Computed properties of Na2Li2TaNb3Te8 (Cm)

This crystal was modelled from NaLiNb2Se4 (P-3m1) by replacing Se by Te, then replacing 25% of the Nb by Ta in an ordered pattern.

Structure relaxed by r2SCAN in the program VASP. Relaxed separately: PBEsol (VASP) and the machine-learned potential PET-MAD-S 1.6.

Computing times, on virtual CPUs of a shared AMD EPYC server
Method | k-points | One run
r2SCAN (VASP) | 6×6×6 | not given
r2SCAN (GPAW) | 6×6×6 | 50 min on 8 CPUs
PBEsol (VASP) | 6×6×6 | not given
PET-MAD-S 1.6 | n/a | under 1 s on 1 CPU
One run is the wall time to compute the 16-atom cell from scratch, at fixed geometry with those k-points, plus any analysis of its bands, orbitals and charges, which differs between methods.

Spin-orbit coupling is left out of the properties listed below, though the crystal holds Te.

The crystal is monoclinic (Cm). Its primitive cell in POSCAR format:
Na2Li2TaNb3Te8
1.0
-3.8022 0 0
0 6.5861 -0.0006
1.9011 -3.2917 -15.3974
Li Na Te Ta Nb
2 2 8 1 3
Direct
0.7505 0.752 0.501
0.2495 0.2481 0.499
0.0001 0.0003 0.0002
0.4998 0.4996 0.9996
0.9264 0.2589 0.8529
0.426 0.7602 0.8521
0.0736 0.7403 0.1472
0.5737 0.2403 0.1473
0.8115 0.1444 0.6231
0.312 0.6459 0.6239
0.1884 0.8547 0.3768
0.6884 0.3553 0.3768
0.869 0.8708 0.738
0.3691 0.3674 0.7381
0.6309 0.631 0.2619
0.131 0.1309 0.262

Band gap (eV): r2SCAN gives 0.60, PBEsol gives 0.45
Formation energy (eV/atom): r2SCAN gives −0.743, PBEsol gives −0.642, PET-MAD-S 1.6 gives −0.759
Volume per atom (Å³): r2SCAN gives 24.10, PBEsol gives 23.33, PET-MAD-S 1.6 gives 24.17
Bulk modulus (GPa): PET-MAD-S 1.6 gives 50
Harmonic-mean hole mass (m_e): r2SCAN gives 0.84, PBEsol gives 0.93

In r2SCAN the gap is indirect; the valence edge is mainly Nb d; the conduction edge is mainly Nb d.

At 0 K, PET-MAD-S 1.6 finds no imaginary vibration in a supercell of 64 atoms.